Relaxed structures: V6RhCo

One point defect at a time was put into V6RhCo: Co-on-V antisite; Co vacancy; Rh vacancy. The perfect cell has 32 atoms. Its lattice was held, and the atoms relaxed.

A neutral Co-on-V antisite in V6RhCo (Pm-3), 32-atom cell, relaxed in r2SCAN:
{"group": "Imm2", "cell": {"a": 9.37, "b": 9.37, "c": 9.37}, "sites": [["Co", "2a", 0, 0, 0.1291], ["Co", "4c", 0.2486, 0.5, 0.7528], ["Co", "4c", 0.2488, 0, 0.7511], ["Rh", "4d", 0, 0.2493, 0.9981], ["Rh", "4d", 0, 0.2496, 0.4982], ["V", "2a", 0, 0, 0.3691], ["V", "2a", 0, 0, 0.6282], ["V", "2a", 0, 0, 0.874], ["V", "2b", 0, 0.5, 0.128], ["V", "2b", 0, 0.5, 0.3722], ["V", "2b", 0, 0.5, 0.6268], ["V", "2b", 0, 0.5, 0.8732], ["V", "8e", 0.1277, 0.2467, 0.2487], ["V", "8e", 0.1279, 0.2486, 0.7482], ["V", "8e", 0.2477, 0.1228, 0.0016], ["V", "8e", 0.2493, 0.1235, 0.5013]]}

A neutral Co-on-V antisite in V6RhCo (Pm-3), 32-atom cell, relaxed in PBEsol:
{"group": "Imm2", "cell": {"a": 9.316, "b": 9.316, "c": 9.316}, "sites": [["Co", "2a", 0, 0, 0.1287], ["Co", "4c", 0.2482, 0.5, 0.7528], ["Co", "4c", 0.2491, 0, 0.7508], ["Rh", "4d", 0, 0.2493, 0.9983], ["Rh", "4d", 0, 0.2497, 0.4983], ["V", "2a", 0, 0, 0.3696], ["V", "2a", 0, 0, 0.628], ["V", "2a", 0, 0, 0.8738], ["V", "2b", 0, 0.5, 0.1279], ["V", "2b", 0, 0.5, 0.3721], ["V", "2b", 0, 0.5, 0.6267], ["V", "2b", 0, 0.5, 0.873], ["V", "8e", 0.1277, 0.2486, 0.7483], ["V", "8e", 0.1278, 0.2466, 0.2489], ["V", "8e", 0.2477, 0.1227, 0.0015], ["V", "8e", 0.2495, 0.1234, 0.5013]]}

A neutral Co vacancy in V6RhCo (Pm-3), 32-atom cell, relaxed in r2SCAN:
{"group": "Im-3", "cell": {"a": 9.37}, "sites": [["Co", "6b", 0, 0, 0.5], ["Rh", "8c", 0.25, 0.25, 0.25], ["V", "24g", 0, 0.1229, 0.2538], ["V", "24g", 0, 0.3769, 0.2513]]}

A neutral Co vacancy in V6RhCo (Pm-3), 32-atom cell, relaxed in PBEsol:
{"group": "Im-3", "cell": {"a": 9.316}, "sites": [["Co", "6b", 0, 0, 0.5], ["Rh", "8c", 0.25, 0.25, 0.25], ["V", "24g", 0, 0.1228, 0.253], ["V", "24g", 0, 0.3769, 0.2513]]}

A neutral Rh vacancy in V6RhCo (Pm-3), 32-atom cell, relaxed in r2SCAN:
{"group": "Im-3", "cell": {"a": 9.37}, "sites": [["Co", "8c", 0.25, 0.25, 0.25], ["Rh", "6b", 0, 0, 0.5], ["V", "24g", 0, 0.2479, 0.1264], ["V", "24g", 0, 0.2511, 0.3729]]}

A neutral Rh vacancy in V6RhCo (Pm-3), 32-atom cell, relaxed in PBEsol:
{"group": "Im-3", "cell": {"a": 9.316}, "sites": [["Co", "8c", 0.25, 0.25, 0.25], ["Rh", "6b", 0, 0, 0.5], ["V", "24g", 0, 0.2474, 0.1263], ["V", "24g", 0, 0.2512, 0.3728]]}
